Computed properties of Rh2Ga2Sn (P-3m1)

This crystal was modelled from Rh2In2Sn (P-3m1) by replacing In by Ga.

Structure relaxed by r2SCAN in our DFT code. Relaxed separately: the hybrid HSE06 (our DFT code), PBEsol (our DFT code) and the machine-learned potential PET-OMat-S.

Computing times, on virtual CPUs of a shared AMD EPYC server
Method | k-points | One run
r2SCAN (our DFT code) | 9×9×6 | 29 s on 1 CPU
r2SCAN (VASP) | 9×9×6 | not given
PBEsol (our DFT code) | 9×9×6 | 24 s on 1 CPU
r2SCAN+SOC (our DFT code) | 9×9×6 | 66 s on 1 CPU
MS-PBEl (VASP) | 9×9×6 | not given
HSE06 (our DFT code) | 7×7×5 | 53 s on 2 CPUs
PET-OMat-S | n/a | under 1 s on 1 CPU
PBEsol+DMFT (w2dynamics) | 12×12×10 | not given
One run is the wall time to compute the 5-atom cell from scratch, at fixed geometry with those k-points, plus any analysis of its bands, orbitals and charges, which differs between methods. DMFT's k-points and times are for primitive cells, which can have fewer atoms, and one run covers its bands and all the iterations of its loop.

HSE06 tends to make a metal's bands too wide and its moments too large, so a GGA is often nearer to measurement. The density of states is a broadened average over interpolated bands, and can be 20% or more from the value at the Fermi level itself.

The crystal is trigonal (P-3m1). Its primitive cell in JSON:
{"lattice_angstrom": [[-2.1808, 3.7773, 0.0], [-2.1808, -3.7773, 0.0], [0.0, 0.0, 5.1321]], "species": ["Rh", "Rh", "Ga", "Ga", "Sn"], "fractional": [[0.3333, 0.6667, 0.1556], [0.6667, 0.3333, 0.8444], [0.3333, 0.6667, 0.6372], [0.6667, 0.3333, 0.3628], [0.0, 0.0, 0.0]]}

At 0 K, r2SCAN finds no imaginary vibration at the zone centre.

Property | r2SCAN | HSE06 | PBEsol | PET-OMat-S
Formation energy (eV/atom) | −0.473 | −0.627 | −0.468 | −0.445
Volume per atom (Å³) | 16.91 | 16.80 | 16.80 | 17.60
Bulk modulus (GPa) | n/a | 152 | 139 | 119
Density of states at E_F (states/eV per atom) | 0.47 | 0.36 | 0.54 | n/a
Shear modulus (GPa) | n/a | 48 | 38 | 27
Debye temperature from elasticity (K) | n/a | 298 | 268 | 227
Highest phonon at Γ (cm⁻¹) | 232 | 227 | 238 | 223

It has no band gap in r2SCAN. It has none in HSE06 either. Local-orbital vdW-DF in the program SIESTA disagrees on the volume per atom, giving 18.90 Å³. Dynamical mean-field theory (PBEsol+DMFT in w2dynamics; U = 4.5 eV and J = 0.67 eV on Rh d) describes the paramagnet at 600 K. Such results depend on U and J. The paramagnet is a Fermi liquid. It has a mass enhancement of 1.1 and no large unscreened d moment.